Relaxed structures: Hf3TiS8

Biaxial strain was applied to a sheet of Hf3TiS8 in its plane. Positive strain is tensile. Only the atoms relaxed in the strained cells.

A sheet of Hf3TiS8, -2% biaxial strain in its plane, relaxed in PBEsol:
12
Lattice="0 3.4766 0 -12.0155 0 0 0 0 16.0371" pbc="T T F"
S -4.971 0 6.538
S -8.026 1.738 6.509
S -11.117 0 6.585
S -1.921 1.738 6.571
Hf -9.068 0 7.989
Hf -2.948 0 8.048
Hf -6.008 1.738 8.019
Ti 0 1.738 8.019
S -7.045 0 9.499
S -0.899 0 9.452
S -10.095 1.738 9.466
S -3.989 1.738 9.528

A sheet of Hf3TiS8, -1% biaxial strain in its plane, relaxed in PBEsol:
12
Lattice="0 3.5121 0 -12.1381 0 0 0 0 16.0371" pbc="T T F"
S -8.109 1.756 6.525
S -11.229 0 6.599
S -5.022 0 6.554
S -1.94 1.756 6.587
Hf -9.16 0 7.989
Hf -2.978 0 8.048
Hf -6.069 1.756 8.019
Ti 0 1.756 8.019
S -0.909 0 9.438
S -7.116 0 9.483
S -10.198 1.756 9.45
S -4.029 1.756 9.512

A sheet of Hf3TiS8, +1% biaxial strain in its plane, relaxed in PBEsol:
12
Lattice="0 3.5831 0 -12.3833 0 0 0 0 16.0371" pbc="T T F"
S -11.454 0 6.629
S -5.125 0 6.586
S -8.273 1.792 6.557
S -1.979 1.792 6.619
Hf -9.345 0 7.988
Hf -3.038 0 8.05
Hf -6.192 1.792 8.019
Ti 0 1.792 8.019
S -0.929 0 9.409
S -10.405 1.792 9.418
S -7.259 0 9.451
S -4.11 1.792 9.48

A sheet of Hf3TiS8, +2% biaxial strain in its plane, relaxed in PBEsol:
12
Lattice="0 3.6185 0 -12.5059 0 0 0 0 16.0371" pbc="T T F"
S -11.566 0 6.644
S -5.176 0 6.603
S -8.356 1.809 6.574
S -1.998 1.809 6.635
Hf -9.438 0 7.987
Hf -3.068 0 8.05
Hf -6.253 1.809 8.019
Ti 0 1.809 8.019
S -7.33 0 9.434
S -0.94 0 9.393
S -10.508 1.809 9.402
S -4.15 1.809 9.463
